Relaxed structures: TiNb2Mo3

Biaxial strain was applied to TiNb2Mo3 in the (010) plane. Positive strain is tensile. Indices refer to the conventional cell of the ordered crystal (Cmmm). On the cubic axes of the simpler crystal in which Ti and Nb aren't told apart, (010) is of the type {110}. The atoms and the rest of the lattice relaxed, so that the only stress is the imposed one.

TiNb2Mo3 (Cmmm), relaxed in r2SCAN (VASP):
{"group": "Cmmm", "cell": {"a": 4.521, "b": 13.582, "c": 3.2}, "sites": [["Mo", "2c", 0, 0.5, 0.5], ["Mo", "4j", 0, 0.1671, 0.5], ["Nb", "4i", 0, 0.3353, 0], ["Ti", "2a", 0, 0, 0]]}

TiNb2Mo3 (Cmmm), relaxed in PBEsol (VASP):
{"group": "Cmmm", "cell": {"a": 4.486, "b": 13.447, "c": 3.173}, "sites": [["Mo", "2c", 0, 0.5, 0.5], ["Mo", "4j", 0, 0.1667, 0.5], ["Nb", "4i", 0, 0.3351, 0], ["Ti", "2a", 0, 0, 0]]}

TiNb2Mo3 (Cmmm), relaxed in BEEF-vdW (VASP):
{"group": "Cmmm", "cell": {"a": 4.544, "b": 13.618, "c": 3.214}, "sites": [["Mo", "2c", 0, 0.5, 0.5], ["Mo", "4j", 0, 0.1667, 0.5], ["Nb", "4i", 0, 0.335, 0], ["Ti", "2a", 0, 0, 0]]}

TiNb2Mo3 (Cmmm), -0.75% biaxial strain in the (010) plane, relaxed in r2SCAN (VASP):
{"group": "Cmmm", "cell": {"a": 4.487, "b": 13.729, "c": 3.176}, "sites": [["Mo", "2c", 0, 0.5, 0.5], ["Mo", "4j", 0, 0.1674, 0.5], ["Nb", "4i", 0, 0.3354, 0], ["Ti", "2a", 0, 0, 0]]}

TiNb2Mo3 (Cmmm), -0.75% biaxial strain in the (010) plane, relaxed in PBEsol (VASP):
{"group": "Cmmm", "cell": {"a": 4.454, "b": 13.582, "c": 3.149}, "sites": [["Mo", "2c", 0, 0.5, 0.5], ["Mo", "4j", 0, 0.1669, 0.5], ["Nb", "4i", 0, 0.3351, 0], ["Ti", "2a", 0, 0, 0]]}

TiNb2Mo3 (Cmmm), -0.75% biaxial strain in the (010) plane, relaxed in BEEF-vdW (VASP):
{"group": "Cmmm", "cell": {"a": 4.51, "b": 13.755, "c": 3.19}, "sites": [["Mo", "2c", 0, 0.5, 0.5], ["Mo", "4j", 0, 0.1669, 0.5], ["Nb", "4i", 0, 0.3351, 0], ["Ti", "2a", 0, 0, 0]]}

TiNb2Mo3 (Cmmm), +0.75% biaxial strain in the (010) plane, relaxed in r2SCAN (VASP):
{"group": "Cmmm", "cell": {"a": 4.555, "b": 13.431, "c": 3.224}, "sites": [["Mo", "2c", 0, 0.5, 0.5], ["Mo", "4j", 0, 0.1668, 0.5], ["Nb", "4i", 0, 0.3352, 0], ["Ti", "2a", 0, 0, 0]]}

TiNb2Mo3 (Cmmm), +0.75% biaxial strain in the (010) plane, relaxed in PBEsol (VASP):
{"group": "Cmmm", "cell": {"a": 4.521, "b": 13.312, "c": 3.197}, "sites": [["Mo", "2c", 0, 0.5, 0.5], ["Mo", "4j", 0, 0.1664, 0.5], ["Nb", "4i", 0, 0.335, 0], ["Ti", "2a", 0, 0, 0]]}

TiNb2Mo3 (Cmmm), +0.75% biaxial strain in the (010) plane, relaxed in BEEF-vdW (VASP):
{"group": "Cmmm", "cell": {"a": 4.578, "b": 13.482, "c": 3.238}, "sites": [["Mo", "2c", 0, 0.5, 0.5], ["Mo", "4j", 0, 0.1664, 0.5], ["Nb", "4i", 0, 0.335, 0], ["Ti", "2a", 0, 0, 0]]}

TiNb2Mo3 (Cmmm), +1.5% biaxial strain in the (010) plane, relaxed in r2SCAN (VASP):
{"group": "Cmmm", "cell": {"a": 4.589, "b": 13.303, "c": 3.248}, "sites": [["Mo", "2c", 0, 0.5, 0.5], ["Mo", "4j", 0, 0.1666, 0.5], ["Nb", "4i", 0, 0.3351, 0], ["Ti", "2a", 0, 0, 0]]}

TiNb2Mo3 (Cmmm), +1.5% biaxial strain in the (010) plane, relaxed in PBEsol (VASP):
{"group": "Cmmm", "cell": {"a": 4.555, "b": 13.193, "c": 3.221}, "sites": [["Mo", "2c", 0, 0.5, 0.5], ["Mo", "4j", 0, 0.1663, 0.5], ["Nb", "4i", 0, 0.3349, 0], ["Ti", "2a", 0, 0, 0]]}

TiNb2Mo3 (Cmmm), +1.5% biaxial strain in the (010) plane, relaxed in BEEF-vdW (VASP):
{"group": "Cmmm", "cell": {"a": 4.612, "b": 13.362, "c": 3.262}, "sites": [["Mo", "2c", 0, 0.5, 0.5], ["Mo", "4j", 0, 0.1662, 0.5], ["Nb", "4i", 0, 0.3349, 0], ["Ti", "2a", 0, 0, 0]]}

TiNb2Mo3 (Cmmm), +1.5% biaxial strain in the (010) plane, other dimensions held, relaxed in r2SCAN (VASP):
{"group": "Cmmm", "cell": {"a": 4.589, "b": 13.582, "c": 3.248}, "sites": [["Mo", "2c", 0, 0.5, 0.5], ["Mo", "4j", 0, 0.1671, 0.5], ["Nb", "4i", 0, 0.3353, 0], ["Ti", "2a", 0, 0, 0]]}

TiNb2Mo3 (Cmmm), +1.5% biaxial strain in the (010) plane, other dimensions held, relaxed in PBEsol (VASP):
{"group": "Cmmm", "cell": {"a": 4.555, "b": 13.445, "c": 3.221}, "sites": [["Mo", "2c", 0, 0.5, 0.5], ["Mo", "4j", 0, 0.1668, 0.5], ["Nb", "4i", 0, 0.3351, 0], ["Ti", "2a", 0, 0, 0]]}

TiNb2Mo3 (Cmmm), +1.5% biaxial strain in the (010) plane, other dimensions held, relaxed in BEEF-vdW (VASP):
{"group": "Cmmm", "cell": {"a": 4.612, "b": 13.618, "c": 3.262}, "sites": [["Mo", "2c", 0, 0.5, 0.5], ["Mo", "4j", 0, 0.1667, 0.5], ["Nb", "4i", 0, 0.335, 0], ["Ti", "2a", 0, 0, 0]]}
